Relaxed structures: In6GaAlN8

One point defect at a time was put into In6GaAlN8: N interstitial; Ga interstitial. The perfect cell has 32 atoms. Its lattice was held, and the atoms relaxed.

In6GaAlN8 (P3m1), relaxed in LDA (Quantum ESPRESSO):
{"group": "P3m1", "cell": {"a": 6.794, "c": 5.513}, "sites": [["Al", "1a", 0, 0, 0.4997], ["Ga", "1c", "2/3", "1/3", 0.999], ["In", "3d", 0.163, 0.326, 0.9991], ["In", "3d", 0.5022, 0.0045, 0.4979], ["N", "1a", 0, 0, 0.8397], ["N", "1c", "2/3", "1/3", 0.3477], ["N", "3d", 0.1534, 0.3067, 0.3881], ["N", "3d", 0.5096, 0.0193, 0.8863]]}

A neutral N interstitial in In6GaAlN8 (P3m1), 32-atom cell, spin-polarized, relaxed in LDA (Quantum ESPRESSO):
33
Lattice="6.7936 0 0 -3.3968 5.8834 0 0 0 11.0268" pbc="T T T"
Ga 3.397 1.865 0.023
In -1.723 4.779 0.052
In 1.723 4.779 0.052
N 0 1.389 1.781
N 3.397 1.929 1.963
N 0 2.709 2.072
N -1.85 4.987 2.175
N 1.85 4.987 2.175
Al 3.397 5.767 2.805
In 0 5.855 2.75
In 1.86 3.017 2.899
In 4.933 3.017 2.899
N 3.397 5.855 4.662
N 3.397 0.063 4.891
N 1.822 2.837 4.999
N 4.972 2.837 4.999
In 0 1.887 5.551
Ga 3.397 1.874 5.588
In -1.724 4.901 5.552
In 1.724 4.901 5.552
N 3.397 1.839 7.486
N 0 1.704 7.697
N -1.814 4.897 7.664
N 1.814 4.897 7.664
In 1.737 2.852 8.259
In 5.057 2.852 8.259
In 0 5.812 8.345
Al 3.397 5.751 8.264
N 3.397 5.63 10.102
N 1.812 2.767 10.386
N 4.982 2.767 10.386
N 3.397 0.001 10.478
In 0 1.744 10.751

A neutral Ga interstitial in In6GaAlN8 (P3m1), 32-atom cell, relaxed in LDA (Quantum ESPRESSO):
{"group": "P3m1", "cell": {"a": 6.794, "c": 11.027}, "sites": [["Al", "1a", 0, 0, 0.2522], ["Al", "1a", 0, 0, 0.7437], ["Ga", "1b", "1/3", "2/3", 0.126], ["Ga", "1c", "2/3", "1/3", 0.5053], ["Ga", "1c", "2/3", "1/3", 0.9941], ["In", "3d", 0.16, 0.3199, 0.9882], ["In", "3d", 0.1628, 0.3256, 0.5008], ["In", "3d", 0.5021, 0.0043, 0.7457], ["In", "3d", 0.5113, 0.0225, 0.2598], ["N", "1a", 0, 0, 0.4209], ["N", "1a", 0, 0, 0.9125], ["N", "1c", "2/3", "1/3", 0.1702], ["N", "1c", "2/3", "1/3", 0.6755], ["N", "3d", 0.1508, 0.3017, 0.194], ["N", "3d", 0.1532, 0.3065, 0.6935], ["N", "3d", 0.5108, 0.0216, 0.4489], ["N", "3d", 0.5124, 0.0249, 0.9379]]}
